Relaxed structures: ZnO

Shear strain was applied to ZnO between [1-100] and [0001]. The strain is the decrease of the right angle between them, in hundredths of a radian. Only the atoms relaxed in the strained cells.

ZnO (P63mc), +1.8% shear strain between [1-100] and [0001], relaxed in PBE (VASP):
{"group": "Cm", "cell": {"a": 5.693, "b": 3.287, "c": 5.305, "beta": 91.03}, "sites": [["O", "2a", 0.1658, 0.5, 0.377], ["O", "2a", 0.3324, 0, 0.877], ["Zn", "2a", 0.1676, 0.5, 0.998], ["Zn", "2a", 0.3343, 0, 0.498]]}

ZnO (P63mc), +3.6% shear strain between [1-100] and [0001], relaxed in PBE (VASP):
{"group": "Cm", "cell": {"a": 5.694, "b": 3.287, "c": 5.306, "beta": 92.06}, "sites": [["O", "2a", 0.165, 0.5, 0.377], ["O", "2a", 0.3313, 0, 0.877], ["Zn", "2a", 0.1684, 0.5, 0.998], ["Zn", "2a", 0.3353, 0, 0.498]]}

ZnO (P63mc), +5.4% shear strain between [1-100] and [0001], relaxed in PBE (VASP):
{"group": "Cm", "cell": {"a": 5.695, "b": 3.287, "c": 5.307, "beta": 93.09}, "sites": [["O", "2a", 0.1643, 0.5, 0.377], ["O", "2a", 0.3302, 0, 0.8769], ["Zn", "2a", 0.1691, 0.5, 0.998], ["Zn", "2a", 0.3364, 0, 0.4981]]}
